Relaxed structures from a DFT study of Ca on Si's site in Si3N4 (P63/m)

They can include metastable forms and reference structures, such as a clean host or a free molecule. Learned potentials proposed many of the starting structures, and made any amorphous part.

A periodic cell (CaN96Si71, atomic moments summing to 1.4 μB), relaxed in r2SCAN:
168
Lattice="0 13.1731 0 11.4083 6.5866 0 -3.8028 6.5866 -11.6244" pbc="T T T"
Ca 7.553 13.619 -10.973
N -2.241 8.588 -10.895
N 3.77 10.946 -10.899
N 1.02 11.001 -10.895
Si -2.191 11.638 -10.891
Si 5.327 11.619 -10.907
Si 2.408 12.017 -10.902
N -2.329 13.392 -10.896
N 5.123 13.354 -10.91
N 1.333 15.11 -10.901
Si -0.226 15.844 -10.896
N -2.799 17.646 -10.9
N 0.017 17.554 -10.896
N 4.787 17.591 -10.902
Si 1.602 18.243 -10.898
Si -1.321 18.609 -10.894
Si 6.194 18.595 -10.902
N 1.407 19.964 -10.895
N 5.204 21.752 -10.896
Si 3.602 22.401 -10.897
N 7.606 17.635 -10.802
Si -1.517 8.163 -9.473
N 6.248 11.255 -9.465
N 3.738 15.387 -9.459
Si 3.994 17.097 -9.451
N 7.614 21.957 -9.452
N -1.433 6.387 -9.439
N 0.08 8.797 -9.39
Si 0.231 10.507 -9.434
N -1.345 11.217 -9.434
N 2.397 12.964 -9.444
Si -2.407 14.325 -9.447
Si 5.051 14.313 -9.443
Si 2.163 14.684 -9.446
N -1.031 15.377 -9.433
N 2.414 17.794 -9.438
N 6.168 19.554 -9.446
Si 1.415 20.906 -9.433
Si 6.024 21.276 -9.445
N 2.826 21.901 -9.441
Si 7.823 23.665 -9.442
N 6.56 15.098 -9.297
N 7.6 17.55 -8.056
Si -1.388 5.438 -7.984
N -2.383 8.567 -7.994
Si 3.607 9.251 -7.988
N 1.032 11.008 -7.979
N 3.809 10.969 -8.002
Si 5.394 11.646 -7.988
Si -2.205 11.651 -8.005
Si 2.43 12.019 -7.985
N -2.405 13.376 -7.997
N 5.156 13.365 -7.983
N 1.36 15.133 -7.983
Si 7.428 15.819 -8.012
Si -0.216 15.856 -7.978
N -0.007 17.571 -7.981
N 4.813 17.573 -8
Si 1.586 18.236 -7.98
Si 6.213 18.594 -8.004
N 1.42 19.956 -7.982
N 5.199 21.742 -7.993
N 8.617 24.174 -7.99
N 3.811 15.369 -6.551
N -1.407 6.378 -6.528
Si 1.389 7.738 -6.533
Si -1.578 8.106 -6.536
N 0.014 8.78 -6.522
N 2.794 8.756 -6.541
Si 0.21 10.498 -6.538
Si 7.817 10.496 -6.533
N -1.379 11.2 -6.545
N 6.233 11.206 -6.542
N 2.403 12.968 -6.536
Si 5.199 14.342 -6.533
Si 2.217 14.694 -6.533
N 6.617 15.336 -6.531
N -1.022 15.351 -6.533
Si 4.011 17.084 -6.54
N 2.424 17.781 -6.531
N 6.197 19.542 -6.55
Si 8.99 20.912 -6.543
Si 6.022 21.269 -6.54
N 7.608 21.954 -6.543
N -0.002 4.381 -5.061
Si 1.589 5.059 -5.075
Si -1.38 5.424 -5.076
N 1.417 6.785 -5.083
N 5.18 8.55 -5.093
Si 3.596 9.258 -5.088
N 1.017 11.001 -5.086
N 3.803 10.976 -5.091
N 8.62 10.999 -5.083
Si 5.393 11.656 -5.085
Si 2.422 12.02 -5.081
N 5.217 13.38 -5.087
N 1.383 15.141 -5.084
N 8.997 15.137 -5.077
Si -0.208 15.832 -5.068
Si 7.412 15.837 -5.082
N 4.815 17.584 -5.088
N 7.607 17.559 -5.098
Si 9.197 18.243 -5.093
Si 6.221 18.597 -5.092
N 9.013 19.963 -5.098
N 2.42 4.608 -3.622
N 6.189 6.374 -3.644
Si 1.386 7.732 -3.629
Si 6.013 8.098 -3.638
N 0.009 8.777 -3.626
N 2.78 8.764 -3.638
N 7.602 8.78 -3.64
Si 0.209 10.495 -3.638
Si 7.811 10.492 -3.632
N 6.224 11.194 -3.637
N 2.394 12.97 -3.631
N 10.005 12.953 -3.619
Si 5.188 14.328 -3.633
Si 2.213 14.7 -3.62
Si 9.83 14.681 -3.628
N -0.998 15.329 -3.625
N 6.601 15.334 -3.632
N 3.811 15.367 -3.645
Si 4.01 17.083 -3.631
N 10.034 17.788 -3.638
Si 8.993 20.916 -3.642
Si 1.58 5.048 -2.161
Si 6.231 5.427 -2.191
N 1.407 6.783 -2.175
N 5.154 8.543 -2.191
Si 3.582 9.269 -2.187
N 1.01 11.002 -2.18
N 3.796 10.983 -2.183
N 8.609 10.992 -2.178
Si 5.391 11.65 -2.185
Si 2.415 12.026 -2.18
Si 10.017 11.998 -2.164
N 5.218 13.371 -2.184
N 1.413 15.161 -2.165
N 9.003 15.151 -2.178
Si 7.408 15.825 -2.182
N 7.599 17.537 -2.173
N 4.825 17.595 -2.188
Si 9.174 18.236 -2.201
N 8.886 19.925 -2.227
Si -0.223 2.611 -2.091
N -0.014 4.365 -2.081
Si 8.906 7.748 -0.788
N 10.342 8.566 -0.81
N 3.886 15.386 -0.773
Si 4.03 3.923 -0.732
N 2.442 4.619 -0.725
N 6.183 6.371 -0.732
Si 1.392 7.734 -0.724
Si 5.972 8.091 -0.733
N 0.006 8.781 -0.718
N 2.769 8.788 -0.732
N 7.54 8.784 -0.728
Si 0.213 10.488 -0.733
Si 7.802 10.488 -0.729
N 6.22 11.202 -0.73
N 2.363 12.976 -0.723
N 9.963 12.967 -0.727
Si 5.218 14.319 -0.734
Si 9.824 14.686 -0.726
Si 2.287 14.76 -0.7
N 6.631 15.307 -0.726
N 10.051 17.85 -0.722

A periodic cell (CaN96Si71, charge -1, atomic moments summing to 0.7 μB), relaxed in r2SCAN:
168
Lattice="0 13.1731 0 11.4083 6.5866 0 -3.8028 6.5866 -11.6244" pbc="T T T"
N -2.208 8.607 -10.897
N 1.015 10.999 -10.899
N 3.764 10.952 -10.899
Si 5.321 11.642 -10.899
Si -2.191 11.652 -10.898
Si 2.4 12.02 -10.9
N -2.317 13.41 -10.898
N 5.111 13.364 -10.899
Ca 7.513 13.741 -10.896
N 1.324 15.112 -10.9
Si -0.231 15.85 -10.899
N 0.006 17.562 -10.897
N 4.778 17.602 -10.901
N -2.813 17.652 -10.897
N 7.617 17.654 -10.865
Si 1.597 18.242 -10.897
Si -1.339 18.617 -10.896
Si 6.196 18.592 -10.901
N 1.401 19.965 -10.897
N 5.201 21.755 -10.898
Si 3.602 22.408 -10.899
Si -1.516 8.176 -9.465
N 6.23 11.258 -9.454
Si 3.999 17.074 -9.451
N 7.604 21.961 -9.451
N -1.437 6.393 -9.441
N 0.085 8.802 -9.382
Si 0.226 10.512 -9.435
N -1.347 11.227 -9.438
N 2.369 12.96 -9.444
Si -2.413 14.334 -9.448
Si 5.105 14.338 -9.395
Si 2.165 14.683 -9.444
N -1.039 15.389 -9.436
N 3.732 15.374 -9.448
N 2.411 17.79 -9.44
N 6.161 19.557 -9.446
Si 1.411 20.908 -9.435
Si 6.015 21.274 -9.445
N 2.827 21.892 -9.447
Si 7.804 23.674 -9.44
N 6.528 15.16 -9.327
Si 7.38 15.784 -8.068
N 7.591 17.544 -8.066
Si -1.395 5.443 -7.986
N -2.387 8.581 -7.998
Si 3.597 9.241 -7.991
N 1.021 11.009 -7.977
N 3.787 10.95 -8.001
N 8.607 11.007 -7.99
Si -2.224 11.642 -8.008
Si 5.36 11.654 -7.978
Si 2.423 12.019 -7.984
N -2.401 13.378 -7.998
N 1.346 15.133 -7.985
Si -0.224 15.86 -7.981
N -0.013 17.574 -7.982
N 4.798 17.587 -7.996
Si 1.584 18.237 -7.986
Si 6.211 18.586 -8.009
N 1.413 19.958 -7.984
N 5.19 21.737 -7.99
N 5.061 13.335 -7.949
N 6.193 19.543 -6.551
N -1.416 6.382 -6.53
Si 1.375 7.739 -6.534
Si -1.595 8.114 -6.545
N 2.787 8.746 -6.541
N 0.003 8.783 -6.519
Si 0.201 10.5 -6.537
Si 7.803 10.498 -6.535
N -1.387 11.204 -6.545
N 6.218 11.2 -6.539
N 2.374 12.966 -6.531
Si 5.185 14.33 -6.54
Si 2.206 14.692 -6.536
N 6.604 15.329 -6.53
N -1.029 15.358 -6.534
N 3.796 15.37 -6.54
Si 4.002 17.081 -6.542
N 2.413 17.782 -6.533
Si 8.986 20.914 -6.543
Si 6.016 21.268 -6.54
N 7.602 21.954 -6.542
N -0.01 4.387 -5.068
Si 1.581 5.061 -5.078
Si -1.39 5.428 -5.08
N 1.406 6.787 -5.082
N 5.172 8.55 -5.092
Si 3.589 9.258 -5.091
N 1.006 10.999 -5.081
N 3.791 10.976 -5.09
N 8.609 11.003 -5.086
Si 5.382 11.658 -5.085
Si 2.408 12.021 -5.083
N 5.204 13.378 -5.079
N 1.376 15.147 -5.087
N 8.989 15.142 -5.079
Si -0.214 15.838 -5.071
Si 7.397 15.834 -5.095
N 4.807 17.589 -5.091
N 7.598 17.559 -5.097
Si 9.186 18.244 -5.095
Si 6.214 18.598 -5.095
N 9.008 19.966 -5.096
N 2.414 4.615 -3.626
N 6.181 6.377 -3.647
Si 1.378 7.736 -3.63
Si 6.008 8.101 -3.638
N 0 8.779 -3.625
N 2.773 8.767 -3.64
N 7.596 8.783 -3.643
Si 0.197 10.497 -3.634
Si 7.804 10.496 -3.632
N 6.214 11.193 -3.636
N 2.382 12.972 -3.633
N 9.998 12.956 -3.622
Si 5.183 14.33 -3.635
Si 2.207 14.704 -3.624
Si 9.82 14.683 -3.633
N -1.006 15.331 -3.636
N 6.595 15.336 -3.631
N 3.806 15.371 -3.649
Si 4.003 17.087 -3.636
N 10.022 17.789 -3.637
Si 8.987 20.916 -3.634
Si 1.575 5.052 -2.163
Si 6.225 5.432 -2.191
N 1.404 6.789 -2.176
N 5.148 8.544 -2.192
Si 3.579 9.274 -2.191
N 1.001 11.006 -2.179
N 3.789 10.988 -2.187
N 8.599 10.999 -2.18
Si 5.385 11.653 -2.184
Si 2.406 12.03 -2.181
Si 10.012 12 -2.166
N 5.217 13.373 -2.185
N 1.414 15.169 -2.171
N 8.996 15.153 -2.182
Si 7.402 15.828 -2.184
N 7.59 17.539 -2.173
N 4.819 17.6 -2.195
Si 9.164 18.241 -2.197
N 8.869 19.925 -2.223
Si -0.226 2.611 -2.102
N -0.017 4.37 -2.098
Si 8.909 7.753 -0.776
N 10.331 8.58 -0.838
N 3.888 15.388 -0.788
Si 4.027 3.924 -0.737
N 2.449 4.635 -0.732
N 6.172 6.374 -0.732
Si 1.389 7.745 -0.725
Si 5.968 8.096 -0.731
N 0 8.787 -0.72
N 2.763 8.8 -0.738
N 7.534 8.788 -0.73
Si 0.198 10.5 -0.731
Si 7.8 10.489 -0.725
N 6.212 11.202 -0.731
N 2.366 12.98 -0.727
N 9.962 12.971 -0.73
Si 5.215 14.322 -0.735
Si 9.818 14.687 -0.728
Si 2.287 14.762 -0.705
N 6.631 15.306 -0.726
N 10.032 17.843 -0.72

A periodic cell (CaN96Si71, charge +1, atomic moments summing to 2.1 μB), relaxed in r2SCAN:
168
Lattice="0 13.1731 0 11.4083 6.5866 0 -3.8028 6.5866 -11.6244" pbc="T T T"
N -2.265 8.58 -10.894
N 1.017 11.013 -10.899
N 3.77 10.952 -10.9
Si -2.187 11.633 -10.902
Si 5.329 11.611 -10.899
Si 2.408 12.021 -10.901
N -2.345 13.384 -10.899
N 5.128 13.358 -10.9
Ca 7.575 13.555 -10.903
N 1.328 15.109 -10.9
Si -0.229 15.844 -10.9
N -2.793 17.642 -10.898
N 0.02 17.554 -10.896
N 4.789 17.582 -10.895
N 7.592 17.623 -10.921
Si 1.6 18.252 -10.896
Si -1.314 18.607 -10.895
Si 6.175 18.611 -10.899
N 1.403 19.97 -10.896
N 5.204 21.763 -10.896
Si 3.599 22.407 -10.896
Si -1.521 8.167 -9.473
N 6.259 11.265 -9.463
N 3.733 15.39 -9.457
N 7.61 21.953 -9.452
N -1.444 6.389 -9.443
N 0.074 8.802 -9.397
Si 0.23 10.51 -9.44
N -1.357 11.208 -9.445
N 2.409 12.969 -9.446
Si -2.413 14.323 -9.448
Si 5.041 14.317 -9.424
Si 2.158 14.685 -9.446
N -1.035 15.375 -9.44
Si 3.986 17.099 -9.443
N 2.414 17.804 -9.438
N 6.16 19.559 -9.446
Si 1.412 20.914 -9.434
Si 6.017 21.281 -9.444
N 2.824 21.907 -9.442
Si 7.831 23.658 -9.438
N 6.556 15.098 -9.298
N 7.593 17.546 -8.104
Si -1.387 5.44 -7.982
N -2.386 8.565 -7.993
Si 3.607 9.254 -7.989
N 1.025 11.019 -7.987
N 3.811 10.972 -8.006
Si -2.207 11.65 -8.011
Si 5.397 11.643 -7.982
Si 2.43 12.02 -7.987
N -2.397 13.374 -7.996
N 5.163 13.367 -7.976
N 1.354 15.134 -7.987
Si 7.426 15.814 -8.007
Si -0.221 15.86 -7.984
N -0.006 17.573 -7.985
N 4.812 17.576 -7.998
Si 1.585 18.246 -7.98
Si 6.207 18.597 -8.008
N 1.416 19.965 -7.984
N 5.199 21.746 -7.99
N 8.62 24.173 -7.988
N 6.204 19.543 -6.553
N -1.408 6.381 -6.528
Si 1.388 7.746 -6.535
Si -1.578 8.108 -6.534
N 0.012 8.787 -6.525
N 2.795 8.761 -6.542
Si 0.211 10.503 -6.542
Si 7.821 10.494 -6.53
N -1.383 11.2 -6.55
N 6.239 11.207 -6.539
N 2.412 12.971 -6.54
Si 5.2 14.35 -6.525
Si 2.215 14.693 -6.539
N 6.616 15.348 -6.527
N -1.021 15.358 -6.535
N 3.809 15.372 -6.55
Si 4.008 17.088 -6.537
N 2.423 17.785 -6.534
Si 8.994 20.914 -6.542
Si 6.024 21.272 -6.54
N 7.612 21.952 -6.539
N 0.003 4.392 -5.058
Si 1.594 5.07 -5.078
Si -1.381 5.43 -5.076
N 1.418 6.793 -5.085
N 5.183 8.549 -5.091
Si 3.6 9.261 -5.089
N 1.017 11.008 -5.09
N 3.808 10.979 -5.09
N 8.624 10.999 -5.08
Si 5.397 11.661 -5.085
Si 2.426 12.021 -5.087
N 5.224 13.385 -5.084
N 1.387 15.145 -5.089
N 8.997 15.142 -5.076
Si -0.197 15.845 -5.084
Si 7.415 15.843 -5.08
N 4.818 17.593 -5.089
N 7.613 17.564 -5.106
Si 9.202 18.247 -5.095
Si 6.227 18.601 -5.094
N 9.023 19.97 -5.09
N 2.421 4.614 -3.623
N 6.214 6.38 -3.642
Si 1.388 7.74 -3.634
Si 6.016 8.103 -3.638
N 0.009 8.782 -3.627
N 2.782 8.77 -3.64
N 7.608 8.784 -3.629
Si 0.216 10.497 -3.641
Si 7.813 10.5 -3.63
N 6.228 11.2 -3.633
N 2.397 12.971 -3.635
N 10.003 12.959 -3.617
Si 5.193 14.336 -3.631
Si 2.222 14.697 -3.631
Si 9.831 14.688 -3.629
N -0.993 15.345 -3.637
N 3.814 15.375 -3.647
N 6.601 15.35 -3.627
Si 4.013 17.091 -3.635
N 10.041 17.797 -3.637
Si 9.001 20.934 -3.647
Si -0.183 2.645 -2.154
Si 1.596 5.065 -2.164
Si 6.233 5.432 -2.191
N 1.405 6.79 -2.179
N 5.157 8.546 -2.192
Si 3.582 9.274 -2.19
N 1.015 11.002 -2.182
N 3.797 10.987 -2.179
N 8.617 10.986 -2.171
Si 5.388 11.66 -2.186
Si 2.416 12.028 -2.183
Si 10.01 12.013 -2.164
N 5.219 13.38 -2.184
N 1.415 15.154 -2.171
N 9.004 15.163 -2.179
Si 7.411 15.84 -2.18
N 4.83 17.602 -2.191
N 7.615 17.559 -2.171
Si 9.2 18.232 -2.194
N 8.96 19.954 -2.196
N -0.011 4.379 -2.075
N 10.355 8.534 -0.86
Si 8.852 7.74 -0.751
N 3.878 15.389 -0.773
Si 4.035 3.924 -0.736
N 2.451 4.624 -0.732
N 6.207 6.381 -0.732
Si 1.389 7.737 -0.727
Si 5.96 8.098 -0.731
N 0.004 8.781 -0.717
N 2.768 8.788 -0.735
N 7.534 8.803 -0.717
Si 0.224 10.486 -0.735
Si 7.79 10.512 -0.725
N 6.218 11.218 -0.729
N 2.358 12.976 -0.722
N 9.959 12.975 -0.725
Si 5.216 14.328 -0.734
Si 9.82 14.696 -0.726
Si 2.283 14.756 -0.692
N 6.628 15.32 -0.727
N 10.062 17.856 -0.711

A periodic cell (CaN48Si35, charge -2), relaxed in r2SCAN:
84
Lattice="3.8028 -6.5866 5.8122 -7.6055 0 5.8122 -3.8028 -6.5866 -5.8122" pbc="T T T"
N -2.802 -8.728 -2.182
N -2.354 -4.536 -2.194
N -6.344 -6.406 -2.143
N -1.071 -11.172 -0.865
Si -3.591 -9.236 -0.717
N -5.187 -8.53 -0.735
N -9.045 -6.754 -0.72
N -1.46 -6.747 -0.738
Si -6.182 -5.415 -0.735
Si -1.58 -5.036 -0.741
N -4.747 -4.465 -0.716
N -1.367 -1.887 -0.728
Ca -0.089 -12.594 0.702
N -7.591 -8.764 0.707
N -2.819 -8.704 0.718
N 0.003 -8.651 0.733
Si -6.001 -8.08 0.73
Si -1.337 -7.751 0.721
Si -8.938 -7.71 0.732
N -6.203 -6.36 0.735
N -2.382 -4.542 0.724
Si -3.991 -3.92 0.712
N -3.837 -2.195 0.728
Si -2.275 -1.512 0.714
Si -2.484 -11.987 2.221
Si -5.419 -11.616 2.187
N -3.843 -10.937 2.158
Si -3.59 -9.228 2.163
N -5.188 -8.532 2.184
N -9.036 -6.759 2.185
N -1.473 -6.753 2.18
Si -6.182 -5.417 2.191
Si 1.402 -5.416 2.163
Si -9.103 -4.977 2.16
Si -1.583 -5.049 2.176
N -4.771 -4.425 2.172
N 0.008 -4.36 2.17
N -7.504 -4.342 2.236
Si 0.207 -2.655 2.187
Si -7.387 -2.627 2.18
N -1.37 -1.895 2.165
N -1.042 -11.206 2.313
N -6.198 -11.152 3.644
Si -0.203 -10.543 3.562
N -7.622 -8.769 3.621
N -2.784 -8.724 3.613
Si 1.549 -8.108 3.589
Si -8.989 -7.718 3.65
Si -1.369 -7.728 3.604
N -6.188 -6.368 3.637
N 1.257 -6.408 3.577
N -2.42 -4.57 3.629
Si -4.006 -3.891 3.622
N -3.817 -2.182 3.608
N -6.583 -2.129 3.643
Si -2.236 -1.498 3.639
Si -5.18 -1.114 3.633
Si -7.833 -10.509 3.7
N -0.022 -8.807 3.653
Si -6.029 -8.106 3.652
N -3.705 -10.925 5.033
Si 1.31 -5.406 5.02
Si -5.302 -11.556 5.102
Si -3.58 -9.213 5.068
N -5.155 -8.525 5.078
N -1.427 -6.773 5.075
Si -6.202 -5.412 5.091
Si -1.615 -5.049 5.083
N -7.584 -4.358 5.104
N -4.818 -4.362 5.066
N -0.051 -4.355 5.077
Si -7.4 -2.648 5.078
N -5.992 -11.138 6.539
N -2.781 -8.73 6.534
Si -6.076 -8.118 6.532
Si -1.396 -7.711 6.53
N 1.311 -6.375 6.529
N -6.101 -6.328 6.524
N -2.448 -4.607 6.533
Si -4.02 -3.898 6.541
N -6.609 -2.086 6.54
N -5.15 -8.514 7.992
N -1.427 -6.763 7.986
N -4.814 -4.375 7.982

A periodic cell (CaN48Si35, charge +1, net moment 3 μB), relaxed in HSE06:
84
Lattice="3.8028 -6.5866 5.8122 -7.6055 0 5.8122 -3.8028 -6.5866 -5.8122" pbc="T T T"
N -2.803 -8.734 -2.182
N -6.239 -6.382 -2.177
N -2.367 -4.551 -2.187
N -1.078 -11.141 -0.793
Si -3.609 -9.26 -0.737
N -5.18 -8.53 -0.732
N -9.039 -6.743 -0.715
N -1.465 -6.744 -0.734
Si -6.181 -5.408 -0.731
Si -1.579 -5.012 -0.73
N -4.76 -4.428 -0.721
N -1.367 -1.897 -0.737
Ca -0.053 -12.701 0.634
N -7.589 -8.767 0.747
N -2.818 -8.746 0.725
N 0.031 -8.536 0.68
Si -6.004 -8.08 0.725
Si -8.925 -7.71 0.731
Si -1.524 -7.649 0.714
N -6.192 -6.359 0.724
N -2.397 -4.552 0.728
Si -4.003 -3.915 0.73
N -3.836 -2.198 0.69
Si -2.275 -1.539 0.709
Si -2.576 -12.034 2.178
Si -5.448 -11.625 2.189
N -3.863 -10.937 2.154
Si -3.622 -9.235 2.182
N -5.198 -8.53 2.187
N -9.039 -6.758 2.185
N -1.455 -6.751 2.168
Si -6.187 -5.421 2.185
Si 1.393 -5.399 2.185
Si -9.119 -4.979 2.151
Si -1.587 -5.017 2.182
N -7.521 -4.355 2.23
N -4.79 -4.407 2.181
N 0.008 -4.36 2.167
Si -7.345 -2.655 2.185
Si 0.216 -2.654 2.175
N -1.364 -1.907 2.152
N -1.043 -11.272 2.341
N -0.015 -8.801 3.489
Si -0.174 -10.525 3.62
N -2.769 -8.745 3.604
Si -6.024 -8.093 3.646
Si 1.579 -8.093 3.592
Si -9.009 -7.716 3.639
Si -1.382 -7.722 3.605
N -6.197 -6.369 3.638
N 1.281 -6.403 3.586
N -2.432 -4.58 3.629
Si -4.014 -3.881 3.633
N -3.805 -2.166 3.622
N -6.573 -2.13 3.643
Si -2.212 -1.514 3.63
Si -5.176 -1.109 3.639
N -6.215 -11.158 3.654
Si -7.844 -10.525 3.727
N -7.626 -8.765 3.757
N -3.718 -10.939 5.035
Si 1.302 -5.404 5.027
Si -5.323 -11.549 5.114
Si -3.542 -9.239 5.068
N -5.124 -8.527 5.063
N -1.412 -6.785 5.063
Si -6.21 -5.399 5.072
Si -1.629 -5.058 5.084
N -7.589 -4.359 5.107
N -4.828 -4.363 5.083
N -0.061 -4.369 5.08
Si -7.386 -2.651 5.075
N -6.063 -11.118 6.547
N -2.774 -8.73 6.535
Si -5.859 -8.056 6.525
Si -1.388 -7.709 6.53
N -6.144 -6.351 6.529
N 1.327 -6.39 6.518
N -2.463 -4.625 6.534
N -6.609 -2.07 6.533
Si -4.023 -3.898 6.553
N -5.126 -8.521 7.994
N -1.395 -6.762 7.988
N -4.819 -4.373 8.002

A periodic cell (CaN48Si35, net moment 2 μB), relaxed in HSE06:
84
Lattice="3.8028 -6.5866 5.8122 -7.6055 0 5.8122 -3.8028 -6.5866 -5.8122" pbc="T T T"
N -2.805 -8.728 -2.184
N -6.239 -6.373 -2.18
N -2.363 -4.564 -2.189
N -1.072 -11.161 -0.812
Si -3.602 -9.245 -0.73
N -5.182 -8.52 -0.737
N -9.032 -6.753 -0.726
N -1.444 -6.756 -0.732
Si -6.181 -5.397 -0.733
Si -1.573 -5.035 -0.731
N -4.753 -4.435 -0.722
N -1.359 -1.881 -0.73
Ca -0.054 -12.691 0.622
N -7.587 -8.765 0.732
N -2.824 -8.721 0.721
Si -6.005 -8.073 0.723
Si -8.923 -7.71 0.728
Si -1.422 -7.706 0.721
N -6.195 -6.351 0.722
N -2.39 -4.552 0.725
Si -3.995 -3.916 0.727
N -3.837 -2.196 0.701
Si -2.278 -1.53 0.709
N 0 -8.667 0.816
Si -9.112 -4.992 2.148
N -1.358 -1.893 2.149
Si -2.571 -12.02 2.174
Si -5.442 -11.619 2.186
N -3.859 -10.925 2.151
Si -3.616 -9.215 2.173
N -5.201 -8.524 2.183
N -9.031 -6.769 2.187
N -1.447 -6.754 2.172
Si -6.187 -5.414 2.188
Si 1.399 -5.404 2.168
Si -1.581 -5.033 2.178
N -4.784 -4.41 2.177
N 0.009 -4.358 2.165
N -7.52 -4.348 2.23
Si 0.218 -2.656 2.177
Si -7.373 -2.64 2.177
N -1.041 -11.259 2.342
Si -0.162 -10.514 3.618
N -0.016 -8.794 3.559
N -2.785 -8.726 3.613
Si -6.034 -8.097 3.648
Si 1.573 -8.089 3.596
Si -8.998 -7.722 3.645
Si -1.383 -7.717 3.608
N -6.189 -6.366 3.636
N 1.273 -6.401 3.577
N -2.428 -4.578 3.624
Si -4.008 -3.879 3.628
N -3.802 -2.164 3.61
N -6.581 -2.125 3.635
Si -2.212 -1.504 3.626
Si -5.178 -1.113 3.63
N -6.211 -11.164 3.65
Si -7.842 -10.523 3.721
N -7.627 -8.772 3.731
N -3.716 -10.929 5.029
Si 1.305 -5.399 5.012
Si -5.315 -11.558 5.109
Si -3.576 -9.22 5.074
N -5.166 -8.535 5.077
N -1.417 -6.775 5.068
Si -6.205 -5.404 5.082
Si -1.623 -5.05 5.081
N -7.588 -4.358 5.101
N -4.826 -4.353 5.074
N -0.057 -4.359 5.078
Si -7.386 -2.653 5.073
N -6.042 -11.165 6.542
N -2.783 -8.723 6.532
Si -5.985 -8.084 6.536
Si -1.393 -7.708 6.527
N 1.325 -6.38 6.515
N -6.129 -6.337 6.525
N -2.458 -4.617 6.531
Si -4.021 -3.896 6.548
N -6.607 -2.069 6.532
N -5.147 -8.518 7.996
N -1.4 -6.758 7.984
N -4.817 -4.369 7.996

A periodic cell (CaN48Si35, charge -1, net moment 1 μB), relaxed in HSE06:
84
Lattice="3.8028 -6.5866 5.8122 -7.6055 0 5.8122 -3.8028 -6.5866 -5.8122" pbc="T T T"
N -2.806 -8.731 -2.187
N -2.358 -4.533 -2.199
N -6.333 -6.411 -2.145
N -1.078 -11.137 -0.844
Si -3.604 -9.252 -0.734
N -5.188 -8.536 -0.734
N -9.052 -6.747 -0.72
N -1.477 -6.744 -0.75
Si -6.179 -5.42 -0.738
Si -1.587 -5.022 -0.747
N -4.752 -4.455 -0.718
N -1.361 -1.893 -0.725
Ca -0.083 -12.566 0.709
N -7.596 -8.765 0.724
N -2.819 -8.724 0.709
Si -6.005 -8.084 0.727
Si -8.938 -7.705 0.726
Si -1.433 -7.703 0.698
N -6.202 -6.365 0.733
N -2.388 -4.555 0.725
Si -3.996 -3.92 0.714
N -3.832 -2.197 0.725
Si -2.271 -1.517 0.717
N 0.017 -8.567 0.799
Si -2.481 -11.989 2.226
Si -5.424 -11.622 2.185
N -3.847 -10.946 2.157
Si -3.596 -9.245 2.168
N -5.188 -8.536 2.181
N -9.045 -6.751 2.175
N -1.44 -6.765 2.162
Si -6.184 -5.422 2.188
Si 1.403 -5.413 2.177
Si -9.111 -4.965 2.151
Si -1.578 -5.042 2.173
N -4.777 -4.425 2.173
N 0.012 -4.363 2.169
N -7.508 -4.348 2.235
Si 0.208 -2.655 2.179
Si -7.366 -2.638 2.184
N -1.37 -1.903 2.164
N -1.049 -11.184 2.301
N -6.205 -11.154 3.643
Si -0.21 -10.544 3.562
N -0.013 -8.806 3.631
N -2.782 -8.722 3.607
Si -6.03 -8.107 3.642
Si 1.56 -8.109 3.605
Si -9.003 -7.713 3.632
Si -1.36 -7.735 3.607
N -6.194 -6.373 3.639
N 1.277 -6.408 3.585
N -2.426 -4.591 3.622
Si -4.011 -3.898 3.623
N -3.817 -2.189 3.619
N -6.575 -2.132 3.644
Si -2.237 -1.505 3.638
Si -5.175 -1.112 3.635
Si -7.84 -10.518 3.699
N -7.63 -8.766 3.681
N -3.708 -10.933 5.029
Si 1.316 -5.404 5.027
Si -5.31 -11.551 5.102
Si -3.561 -9.228 5.065
N -5.15 -8.536 5.07
N -1.419 -6.78 5.07
Si -6.213 -5.413 5.086
Si -1.618 -5.058 5.081
N -7.589 -4.361 5.105
N -4.822 -4.376 5.072
N -0.054 -4.366 5.073
Si -7.392 -2.649 5.079
N -6.014 -11.105 6.533
N -2.78 -8.729 6.532
Si -5.967 -8.097 6.529
Si -1.388 -7.713 6.53
N 1.336 -6.376 6.532
N -6.129 -6.347 6.533
N -2.451 -4.615 6.53
Si -4.02 -3.9 6.54
N -6.61 -2.079 6.538
N -5.137 -8.515 7.997
N -1.423 -6.767 7.985
N -4.812 -4.379 7.982
